Crystal record: Mn2Fe10Pt2CoNi (Imm2)

This crystal was modelled from MnFe5PtPd (Amm2; itself made from Fe3Pt by substitution) by replacing Pd by Co, then replacing 50% of the Co by Ni in an ordered pattern.

r2SCAN: meta-GGA DFT (VASP), gave the structure
PBEsol: plane-wave DFT (VASP), relaxed for itself
PET-OMat-S: machine-learned potential, relaxed for itself

Computing times, on virtual CPUs of a shared Intel Xeon server
Method | k-points | One run
r2SCAN (VASP) | 6×6×6 | not given
r2SCAN (GPAW) | 6×6×6 | 28 min on 8 CPUs
PBEsol (VASP) | 6×6×6 | not given
PET-OMat-S | n/a | under 1 s on 1 CPU
One run is the wall time to compute the 16-atom cell from scratch, at fixed geometry with those k-points, plus any analysis of its bands, orbitals and charges, which differs between methods.

r2SCAN tends to overstate a metal's moments. The formation energy's elemental references include antiferromagnetic fcc Mn. The density of states is a broadened average over interpolated bands, and can be 20% or more from the value at the Fermi level itself. The spins were started parallel, and another order may lie lower.

The crystal is orthorhombic, Imm2 (No. 44), with a = 5.760 Å, b = 8.358 Å, c = 8.292 Å. Its sites are Mn 4c (0.252, 0, 0.761); Fe 8e (0.247, 0.260, 0.499), 4d (0, 0.240, 0.247), 4d (0, 0.258, 0.749), 4c (0.252, 0, 0.241); Ni 2a (0, 0, 0.003); Co 2b (1/2, 0, 0.005); Pt 2a (0, 0, 0.500), 2b (1/2, 0, 0.500).

Formation energy (eV/atom): r2SCAN gives −0.150, PBEsol gives 0.020, PET-OMat-S gives −0.033
Spin moment per atom (μB): r2SCAN gives 2.44, PBEsol gives 2.23
Volume per atom (Å³): r2SCAN gives 12.48, PBEsol gives 11.89, PET-OMat-S gives 12.45
Bulk modulus (GPa): PET-OMat-S gives 143
Density of states within 0.4 eV of E_F (states/eV per atom): r2SCAN gives 0.54, PBEsol gives 0.95

It has no band gap in r2SCAN, and the states at the Fermi level are mainly Fe d.

At 0 K, PET-OMat-S finds no imaginary vibration at the zone centre.